Relaxed structures: BaSrTi2O6

A uniaxial stress strained BaSrTi2O6 along [001]. Positive strain is tensile. The atoms and the rest of the lattice relaxed, so that the only stress is the imposed one.

BaSrTi2O6 (P4/mmm), -0.8% uniaxial strain along [001], relaxed in PBE (Quantum ESPRESSO):
{"group": "P4/mmm", "cell": {"a": 3.992, "c": 7.9}, "sites": [["Ba", "1b", 0, 0, 0.5], ["O", "1c", 0.5, 0.5, 0], ["O", "1d", 0.5, 0.5, 0.5], ["O", "4i", 0, 0.5, 0.2415], ["Sr", "1a", 0, 0, 0], ["Ti", "2h", 0.5, 0.5, 0.2451]]}

BaSrTi2O6 (P4/mmm), +0.8% uniaxial strain along [001], relaxed in PBE (Quantum ESPRESSO):
{"group": "P4/mmm", "cell": {"a": 3.976, "c": 8.027}, "sites": [["Ba", "1b", 0, 0, 0.5], ["O", "1c", 0.5, 0.5, 0], ["O", "1d", 0.5, 0.5, 0.5], ["O", "4i", 0, 0.5, 0.2415], ["Sr", "1a", 0, 0, 0], ["Ti", "2h", 0.5, 0.5, 0.2445]]}

BaSrTi2O6 (P4/mmm), +1.6% uniaxial strain along [001], relaxed in PBE (Quantum ESPRESSO):
{"group": "P4/mmm", "cell": {"a": 3.968, "c": 8.091}, "sites": [["Ba", "1b", 0, 0, 0.5], ["O", "1c", 0.5, 0.5, 0], ["O", "1d", 0.5, 0.5, 0.5], ["O", "4i", 0, 0.5, 0.2414], ["Sr", "1a", 0, 0, 0], ["Ti", "2h", 0.5, 0.5, 0.2442]]}

BaSrTi2O6 (P4/mmm), +1.6% uniaxial strain along [001], other dimensions held, relaxed in PBE (Quantum ESPRESSO):
{"group": "P4/mmm", "cell": {"a": 3.983, "c": 8.091}, "sites": [["Ba", "1b", 0, 0, 0.5], ["O", "1c", 0.5, 0.5, 0], ["O", "1d", 0.5, 0.5, 0.5], ["O", "4i", 0, 0.5, 0.2414], ["Sr", "1a", 0, 0, 0], ["Ti", "2h", 0.5, 0.5, 0.2442]]}
